CsRbAg6Te4 (C2/m)

This crystal was modelled from RbAg3Te2 (P-3m1) by replacing 50% of the Rb by Cs in an ordered pattern.

HSE06: hybrid DFT (our DFT code), gave the structure
r2SCAN: meta-GGA DFT (our DFT code), relaxed for itself
MACE-MPA-0: machine-learned potential, relaxed for itself

Computing times, on virtual CPUs of a shared AMD EPYC server
Method | k-points | One run
HSE06 (our DFT code) | 3×3×3 | 55 s on 4 CPUs
r2SCAN (our DFT code) | 5×5×5 | 1.7 min on 2 CPUs
mBJ (VASP) | 5×5×5 | not given
SCAN+rVV10 (VASP) | 5×5×5 | not given
HISS (our DFT code) | 3×3×3 | 62 s on 4 CPUs
MACE-MPA-0 | n/a | under 1 s on 1 CPU
One run is the wall time to compute the 12-atom cell from scratch, at fixed geometry with those k-points, plus any analysis of its bands, orbitals and charges, which differs between methods. Semilocal runs correct the energies, forces and stresses of HSE06 (our DFT code) and HISS (our DFT code) for a coarse k-mesh, and a single run's time leaves them out.

Spin-orbit coupling is left out of the properties listed below, though the crystal holds Te. The HSE06 k-mesh is coarse, which can put its gap about 0.05 eV off.

The crystal is monoclinic (C2/m). Its primitive cell in extended XYZ format, in Å:
12
Lattice="3.0765 -5.3287 0 -6.1622 -0.0053 -7.291 6.1495 -0.002 -7.2808" pbc="T T T"
Cs 0 0 0
Rb -0.006 -0.004 -7.286
Ag -3.081 -0.003 -3.646
Ag 3.075 -0.001 -3.64
Ag 1.553 -2.656 -10.977
Ag 1.511 -2.68 -3.594
Ag -1.543 -2.667 -3.646
Ag 4.613 -2.665 -3.64
Te -3.026 -1.747 -5.665
Te 3.022 -1.808 -5.611
Te 6.09 -3.589 -8.907
Te 0.042 -3.528 -8.961

Cs has 6 Te at 3.94 to 3.98 Å; Rb has 6 Te at 3.84 to 3.90 Å.

Property | HSE06 | r2SCAN | MACE-MPA-0
Band gap (eV) | 2.73 | 2.05 | n/a
Formation energy (eV/atom) | −0.481 | −0.428 | −0.393
Volume per atom (Å³) | 39.84 | 37.96 | 39.26
Bulk modulus (GPa) | 9 | 12 | 12
Harmonic-mean electron mass (m_e) | n/a | 0.688 | n/a
Harmonic-mean hole mass (m_e) | n/a | 0.55 | n/a

In HSE06 the gap is indirect. r2SCAN+D4 in our DFT code has no result, as its dispersion term jumps near this geometry.

At 0 K, PBEsol in our DFT code finds a vibration that is very soft or unstable.